Relaxed structures: TaV3Co4Ge4

The Ta and V atoms of TaV3Co4Ge4 were arranged in different patterns on the sites that they share. All patterns used one cell of 24 atoms with 8 of these sites, and the atoms and the lattice relaxed.

TaV3Co4Ge4 (Cc), relaxed in PBEsol:
{"group": "Cc", "cell": {"a": 7.313, "b": 12.088, "c": 7.832, "beta": 117.79}, "sites": [["Co", "4a", 0.0312, 0.0563, 0.0554], ["Co", "4a", 0.0316, 0.443, 0.5644], ["Co", "4a", 0.2176, 0.3026, 0.4374], ["Co", "4a", 0.2249, 0.1951, 0.9422], ["Ge", "4a", 0.0608, 0.2492, 0.1132], ["Ge", "4a", 0.0614, 0.2526, 0.627], ["Ge", "4a", 0.1862, 0.4927, 0.382], ["Ge", "4a", 0.1954, 0.0083, 0.8744], ["Ta", "4a", 0.4104, 0.3632, 0.8113], ["V", "4a", 0.343, 0.1107, 0.6794], ["V", "4a", 0.3437, 0.3888, 0.1874], ["V", "4a", 0.403, 0.1362, 0.31]]}

TaV3Co4Ge4 (Cm), relaxed in PBEsol:
{"group": "Cm", "cell": {"a": 12.099, "b": 7.312, "c": 9.195, "beta": 131.13}, "sites": [["Co", "2a", 0.0246, 0, 0.4428], ["Co", "2a", 0.0266, 0.5, 0.4397], ["Co", "2a", 0.0832, 0.5, 0.0545], ["Co", "2a", 0.0877, 0, 0.0673], ["Co", "4b", 0.1645, 0.2492, 0.9407], ["Co", "4b", 0.2252, 0.2542, 0.5621], ["Ge", "2a", 0.1746, 0.5, 0.3648], ["Ge", "2a", 0.1877, 0, 0.3854], ["Ge", "2a", 0.306, 0.5, 0.1232], ["Ge", "2a", 0.3081, 0, 0.1307], ["Ge", "4b", 0.0616, 0.2588, 0.6171], ["Ge", "4b", 0.4465, 0.2534, 0.8867], ["Ta", "2a", 0.2668, 0, 0.8133], ["Ta", "2a", 0.4497, 0.5, 0.6813], ["V", "2a", 0.2697, 0.5, 0.819], ["V", "2a", 0.4563, 0, 0.691], ["V", "4b", 0.2924, 0.2522, 0.3135], ["V", "4b", 0.4802, 0.2544, 0.1893]]}

TaV3Co4Ge4 (P-1), relaxed in PBEsol:
{"group": "P-1", "cell": {"a": 7.061, "b": 7.064, "c": 7.831, "alpha": 104.28, "beta": 103.69, "gamma": 117.62}, "sites": [["Co", "2i", 0.0259, 0.6657, 0.4375], ["Co", "2i", 0.0837, 0.2247, 0.0643], ["Co", "2i", 0.4165, 0.2737, 0.9446], ["Co", "2i", 0.473, 0.8382, 0.5581], ["Ge", "2i", 0.192, 0.4271, 0.8823], ["Ge", "2i", 0.1956, 0.4469, 0.3868], ["Ge", "2i", 0.3006, 0.0683, 0.1315], ["Ge", "2i", 0.3151, 0.0618, 0.6204], ["Ta", "2i", 0.2659, 0.793, 0.8134], ["V", "2i", 0.0427, 0.0177, 0.3176], ["V", "2i", 0.23, 0.704, 0.1871], ["V", "2i", 0.4553, 0.4795, 0.6909]]}
